Relaxed structures: In3Al2PSb4

In In3Al2PSb4, one In atom in 9 (site 2 of 3) was replaced by Si or Ga. All runs used one cell of 30 atoms, in which the atoms and the lattice relaxed.

In3Al2PSb4 (Cm), relaxed in MS0 (VASP):
{"group": "Cm", "cell": {"a": 14.653, "b": 4.403, "c": 10.812, "beta": 119.44}, "sites": [["Al", "2a", 0.2057, 0, 0.8302], ["Al", "2a", 0.2849, 0.5, 0.1704], ["In", "2a", 0.0143, 0, 0.0033], ["In", "2a", 0.0969, 0.5, 0.4074], ["In", "2a", 0.399, 0, 0.5912], ["P", "2a", 0.208, 0, 0.0529], ["Sb", "2a", 0.1132, 0.5, 0.6781], ["Sb", "2a", 0.2933, 0.5, 0.4233], ["Sb", "2a", 0.3964, 0, 0.8491], ["Sb", "2a", 0.4883, 0.5, 0.244]]}

Si substituting for In (site 2 of 3) in In3Al2PSb4 (Cm), 1 in 9, relaxed in r2SCAN (VASP):
30
Lattice="7.2823 -6.6677 0.0004 7.2823 6.6677 0.0004 -5.2957 0 9.3164" pbc="T T T"
Sb 8.002 -4.416 1.333
Sb 8.002 4.416 1.333
Sb 7.957 0 1.439
Al 3.378 -2.23 1.613
Al 10.657 0 1.579
Al 3.378 2.23 1.613
Sb 3.979 -4.46 2.965
Sb 3.979 4.46 2.965
Sb 3.855 0 3.113
In 6.677 -4.441 3.809
In 6.677 4.441 3.809
In 6.58 0 3.899
Sb 7.228 -2.237 5.43
Sb 0.115 0 5.404
Sb 7.228 2.237 5.43
In 2.75 -4.43 5.484
Si 2.738 0 5.527
In 2.75 4.43 5.484
Sb 3.407 -2.096 6.946
Sb 3.407 2.096 6.946
Sb -3.77 0 7.002
Al 5.992 -2.191 7.795
Al -1.21 0 7.79
Al 5.992 2.191 7.795
P -0.824 -2.216 8.816
P 6.5 0 8.809
P -0.824 2.216 8.816
In 1.724 -2.174 9.259
In 9.063 0 9.259
In 1.724 2.174 9.259

Si substituting for In (site 2 of 3) in In3Al2PSb4 (Cm), 1 in 9, relaxed in PBEsol (VASP):
30
Lattice="7.2421 -6.6541 -0.0042 7.2421 6.6541 -0.0042 -5.2724 0 9.2664" pbc="T T T"
Sb 7.954 -4.404 1.314
Sb 7.954 4.404 1.314
Sb 7.901 0 1.429
Al 3.363 -2.225 1.603
Al 10.594 0 1.559
Al 3.363 2.225 1.603
Sb 3.959 -4.453 2.944
Sb 3.959 4.453 2.944
Sb 3.83 0 3.092
In 6.644 -4.432 3.784
In 6.644 4.432 3.784
In 6.54 0 3.885
Sb 7.184 -2.236 5.398
Sb 0.111 0 5.371
Sb 7.184 2.236 5.398
In 2.733 -4.421 5.45
Si 2.723 0 5.493
In 2.733 4.421 5.45
Sb 3.382 -2.095 6.905
Sb 3.382 2.095 6.905
Sb -3.759 0 6.964
Al 5.955 -2.19 7.76
Al -1.205 0 7.751
Al 5.955 2.19 7.76
P 6.465 0 8.745
P -0.825 -2.214 8.754
P -0.825 2.214 8.754
In 1.705 -2.167 9.202
In 9.008 0 9.204
In 1.705 2.167 9.202

Si substituting for In (site 2 of 3) in In3Al2PSb4 (Cm), 1 in 9, relaxed in MS0 (VASP):
30
Lattice="7.299 -6.6143 0.0038 7.299 6.6143 0.0038 -5.3036 0 9.3648" pbc="T T T"
Sb 8.013 -4.381 1.351
Sb 8.013 4.381 1.351
Sb 7.97 0 1.456
Al 3.378 -2.205 1.634
Al 10.676 0 1.595
Al 3.378 2.205 1.634
Sb 3.998 -4.425 3.003
Sb 3.998 4.425 3.003
Sb 3.879 0 3.154
In 6.699 -4.41 3.818
In 6.699 4.41 3.818
In 6.605 0 3.912
Sb 7.263 -2.222 5.441
Sb 0.122 0 5.425
Sb 7.263 2.222 5.441
In 2.763 -4.4 5.511
In 2.763 4.4 5.511
Si 2.744 0 5.567
Sb 3.402 -2.093 6.995
Sb -3.795 0 7.044
Sb 3.402 2.093 6.995
Al 6.002 -2.175 7.798
Al -1.225 0 7.803
Al 6.002 2.175 7.798
P -0.821 -2.203 8.885
P 6.519 0 8.872
P -0.821 2.203 8.885
In 1.744 -2.155 9.319
In 9.104 0 9.317
In 1.744 2.155 9.319

Ga substituting for In (site 2 of 3) in In3Al2PSb4 (Cm), 1 in 9, relaxed in r2SCAN (VASP):
30
Lattice="7.3048 -6.5984 0.0008 7.3048 6.5984 0.0008 -5.3115 0 9.3603" pbc="T T T"
Sb 8.029 -4.38 1.386
Sb 7.994 0 1.425
Sb 8.029 4.38 1.386
Al 3.398 -2.188 1.618
Al 10.686 0 1.589
Al 3.398 2.188 1.618
Sb 3.979 -4.408 2.995
Sb 3.979 4.408 2.995
Sb 3.879 0 3.114
In 6.668 -4.416 3.843
In 6.668 4.416 3.843
In 6.591 0 3.861
Sb 7.265 -2.203 5.429
Sb 0.103 0 5.435
Sb 7.265 2.203 5.429
In 2.762 -4.379 5.527
In 2.762 4.379 5.527
Ga 2.762 0 5.555
Sb 3.43 -2.106 7.014
Sb 3.43 2.106 7.014
Sb -3.824 0 7.064
Al 6.003 -2.19 7.769
Al -1.25 0 7.754
Al 6.003 2.19 7.769
P -0.802 -2.195 8.866
P 6.523 0 8.859
P -0.802 2.195 8.866
In 1.756 -2.183 9.303
In 9.08 0 9.333
In 1.756 2.183 9.303

Ga substituting for In (site 2 of 3) in In3Al2PSb4 (Cm), 1 in 9, relaxed in PBEsol (VASP):
30
Lattice="7.2676 -6.5829 -0.0044 7.2676 6.5829 -0.0044 -5.2911 0 9.3162" pbc="T T T"
Sb 7.985 -4.368 1.371
Sb 7.947 0 1.411
Sb 7.985 4.368 1.371
Al 3.383 -2.182 1.606
Al 10.631 0 1.569
Al 3.383 2.182 1.606
Sb 3.958 -4.398 2.978
Sb 3.958 4.398 2.978
Sb 3.853 0 3.098
In 6.634 -4.406 3.82
In 6.554 0 3.839
In 6.634 4.406 3.82
Sb 7.223 -2.198 5.395
Sb 0.1 0 5.404
Sb 7.223 2.198 5.395
In 2.745 -4.37 5.498
Ga 2.748 0 5.528
In 2.745 4.37 5.498
Sb 3.404 -2.103 6.979
Sb -3.817 0 7.035
Sb 3.404 2.103 6.979
Al 5.969 -2.187 7.733
Al -1.246 0 7.717
Al 5.969 2.187 7.733
P -0.801 -2.19 8.811
P 6.488 0 8.799
P -0.801 2.19 8.811
In 1.736 -2.177 9.254
In 9.024 0 9.283
In 1.736 2.177 9.254

Ga substituting for In (site 2 of 3) in In3Al2PSb4 (Cm), 1 in 9, relaxed in MS0 (VASP):
30
Lattice="7.295 -6.5798 0.0121 7.295 6.5798 0.0121 -5.29 0 9.3611" pbc="T T T"
Sb 8.007 -4.356 1.399
Sb 7.996 0 1.442
Sb 8.007 4.356 1.399
Al 3.389 -2.191 1.627
Al 10.694 0 1.62
Al 3.389 2.191 1.627
Sb 3.986 -4.394 3.032
Sb 3.986 4.394 3.032
Sb 3.87 0 3.121
In 6.572 0 3.848
In 6.673 -4.396 3.86
In 6.673 4.396 3.86
Sb 7.263 -2.182 5.424
Sb 0.111 0 5.421
Sb 7.263 2.182 5.424
In 2.755 -4.376 5.55
Ga 2.762 0 5.56
In 2.755 4.376 5.55
Sb 3.423 -2.102 7.021
Sb 3.423 2.102 7.021
Sb -3.815 0 7.066
Al 6.007 -2.181 7.776
Al -1.234 0 7.752
Al 6.007 2.181 7.776
P -0.785 -2.19 8.875
P 6.539 0 8.883
P -0.785 2.19 8.875
In 1.778 -2.157 9.317
In 1.778 2.157 9.317
In 9.11 0 9.361
